Relaxed structures: Zn2SnSiAs3P

In Zn2SnSiAs3P, every P atom was replaced by Sb or Bi. Each began in the structure of Zn2SnSiAs3P, and the atoms and the lattice relaxed within its symmetry.

Zn2SnSiAs3P (P1), relaxed in r2SCAN (our DFT code):
8
Lattice="-2.8375 2.8471 5.6206 2.8519 -2.8285 5.6185 2.8309 2.8219 -5.6112" pbc="T T T"
As 4.274 1.295 -1.484
Sn 2.808 2.855 -0.001
Zn 0.036 5.618 -0.043
As 1.289 1.378 1.498
Si -0.04 2.812 2.835
Zn 2.882 0.059 2.85
P -1.416 1.539 4.126
As 1.536 1.464 7.12

Zn2SnSiAs3P (P1), relaxed in BEEF-vdW (VASP):
8
Lattice="-2.8868 2.8982 5.7131 2.9029 -2.873 5.7085 2.879 2.8651 -5.7004" pbc="T T T"
As 4.34 1.309 -1.512
Sn 2.854 2.904 0.002
Zn 0.04 5.704 -0.048
As 1.3 1.407 1.528
Zn 2.937 0.072 2.898
Si -0.048 2.856 2.888
P -1.426 1.573 4.19
As 1.567 1.488 7.241

Zn2SnSiAs3P (P1), relaxed in r2SCAN+SOC (our DFT code):
8
Lattice="-2.837 2.8468 5.6198 2.8513 -2.8285 5.6178 2.8306 2.822 -5.6106" pbc="T T T"
As 4.273 1.295 -1.484
Sn 2.807 2.856 -0.001
Zn 0.036 5.619 -0.042
As 1.289 1.378 1.498
Zn 2.881 0.059 2.85
Si -0.04 2.812 2.835
P -1.417 1.539 4.126
As 1.536 1.464 7.118

Zn2SnSiAs3P (P1), relaxed in HISS+SOC (our DFT code):
8
Lattice="-2.8306 2.8408 5.5955 2.8443 -2.8199 5.5919 2.825 2.8143 -5.585" pbc="T T T"
As 4.244 1.296 -1.473
Sn 2.802 2.85 -0.002
Zn 0.035 5.609 -0.037
As 1.292 1.397 1.487
Zn 2.874 0.056 2.833
Si -0.038 2.805 2.823
P -1.394 1.532 4.112
As 1.528 1.441 7.083

Zn2SnSiAs3P (P1), relaxed in LDA (CP2K):
8
Lattice="-2.8047 2.8151 5.5589 2.8184 -2.7915 5.5539 2.7963 2.7831 -5.547" pbc="T T T"
As 4.236 1.287 -1.463
Sn 2.775 2.814 0.005
Zn 0.034 5.544 -0.045
As 1.276 1.347 1.476
Zn 2.848 0.065 2.82
Si -0.043 2.78 2.804
P -1.406 1.513 4.086
As 1.504 1.464 7.035

Zn2SnSiSbAs3 (P1), relaxed in PBEsol (our DFT code):
8
Lattice="-2.9188 2.8908 5.7702 2.8928 -2.931 5.7773 2.9258 2.9379 -5.7904" pbc="T T T"
As 4.434 1.351 -1.554
Zn 5.736 0.083 0.067
As 1.351 1.427 1.519
Zn 2.835 -0.088 2.826
Si 0.072 2.966 2.828
Sb -1.534 1.561 4.245
Sn 0.052 -0.086 5.806
As 1.559 1.467 7.296

Zn2SnSiSbAs3 (P1), relaxed in BEEF-vdW (VASP):
8
Lattice="-2.9877 2.9589 5.8934 2.9611 -3.0036 5.9025 2.9927 3.0086 -5.9159" pbc="T T T"
As 4.512 1.375 -1.593
Sn 3.042 2.921 0.012
Zn 5.871 0.081 0.066
As 1.377 1.48 1.555
Zn 2.905 -0.091 2.899
Si 0.072 3.035 2.883
Sb -1.549 1.606 4.333
As 1.602 1.476 7.454

Zn2SnSiSbAs3 (P1), relaxed in r2SCAN+SOC (our DFT code):
8
Lattice="-2.9324 2.9043 5.7884 2.9066 -2.9446 5.7958 2.9375 2.9497 -5.8087" pbc="T T T"
As 4.438 1.357 -1.558
Sn 2.99 2.863 0.017
Zn 5.764 0.079 0.063
As 1.355 1.446 1.523
Zn 2.848 -0.088 2.839
Si 0.071 2.98 2.835
Sb -1.527 1.566 4.261
As 1.566 1.459 7.317

Zn2SnSiSbAs3 (P1), relaxed in HSE06 (our DFT code):
8
Lattice="-2.9406 2.9121 5.7934 2.9152 -2.9595 5.8044 2.9469 2.9658 -5.8172" pbc="T T T"
As 4.434 1.366 -1.559
Sn 2.997 2.877 0.016
Zn 5.782 0.08 0.063
As 1.362 1.469 1.523
Zn 2.858 -0.089 2.844
Si 0.069 2.989 2.838
Sb -1.513 1.57 4.264
As 1.572 1.442 7.323

Zn2SnSiSbAs3 (P1), relaxed in HISS+SOC (our DFT code):
8
Lattice="-2.9218 2.8938 5.7585 2.8971 -2.9395 5.769 2.9276 2.9453 -5.7814" pbc="T T T"
As 4.402 1.36 -1.546
Sn 2.977 2.857 0.018
Zn 5.746 0.078 0.06
As 1.356 1.462 1.511
Zn 2.84 -0.087 2.827
Si 0.069 2.97 2.821
Sb -1.5 1.557 4.241
As 1.56 1.431 7.276

Zn2SnSiBiAs3 (P1), relaxed in PBEsol (our DFT code):
8
Lattice="-2.9321 2.9124 5.8255 2.8927 -2.9594 5.8292 2.9515 2.9788 -5.8491" pbc="T T T"
As 4.468 1.375 -1.573
Bi 1.339 4.57 -1.571
As 1.398 1.455 1.538
Zn 2.83 -0.166 2.798
Si 0.112 2.997 2.851
Sn 0.057 -0.087 5.847
Zn 2.767 -2.807 5.988
As 1.589 1.454 7.347

Zn2SnSiBiAs3 (P1), relaxed in BEEF-vdW (VASP):
8
Lattice="-3.0049 2.9829 5.9572 2.9617 -3.0396 5.964 3.0236 3.0584 -5.9857" pbc="T T T"
As 4.553 1.401 -1.616
As 1.426 1.514 1.576
Zn 2.901 -0.177 2.872
Si 0.113 3.074 2.908
Bi -1.629 1.638 4.37
Sn 0.053 -0.093 5.977
Zn 2.833 -2.883 6.129
As 1.632 1.463 7.514

Zn2SnSiBiAs3 (P1), relaxed in r2SCAN+SOC (our DFT code):
8
Lattice="-2.9497 2.9194 5.8445 2.9111 -2.977 5.854 2.965 2.9923 -5.8735" pbc="T T T"
As 4.479 1.379 -1.578
As 1.401 1.468 1.54
Zn 2.842 -0.167 2.812
Si 0.112 3.009 2.855
Bi -1.607 1.59 4.294
Sn 0.058 -0.093 5.872
Zn 2.787 -2.831 6.005
As 1.598 1.444 7.376

Zn2SnSiBiAs3 (P1), relaxed in HSE06 (our DFT code):
8
Lattice="-2.9573 2.9331 5.8402 2.9192 -2.9897 5.8495 2.9712 3.0038 -5.8686" pbc="T T T"
As 4.469 1.385 -1.575
As 1.404 1.497 1.54
Zn 2.853 -0.163 2.815
Si 0.103 3.02 2.855
Bi -1.587 1.596 4.292
Sn 0.056 -0.093 5.867
Zn 2.803 -2.848 5.996
As 1.598 1.431 7.367

Zn2SnSiBiAs3 (P1), relaxed in HISS+SOC (our DFT code):
8
Lattice="-2.9393 2.906 5.8061 2.9029 -2.9717 5.8209 2.9533 2.9858 -5.8392" pbc="T T T"
As 4.442 1.379 -1.563
As 1.397 1.484 1.525
Zn 2.831 -0.16 2.802
Si 0.104 2.997 2.836
Bi -1.571 1.575 4.269
Sn 0.058 -0.098 5.84
Zn 2.786 -2.838 5.96
As 1.588 1.416 7.328

Zn2SnSiBiAs3 (P1), relaxed in LDA (CP2K):
8
Lattice="-2.9094 2.8879 5.7667 2.8763 -2.9342 5.7733 2.9227 2.9476 -5.7899" pbc="T T T"
As 4.428 1.368 -1.549
As 1.385 1.439 1.514
Zn 2.807 -0.147 2.778
Si 0.102 2.972 2.823
Bi -1.578 1.559 4.248
Sn 0.063 -0.091 5.795
Zn 2.76 -2.799 5.91
As 1.562 1.446 7.274
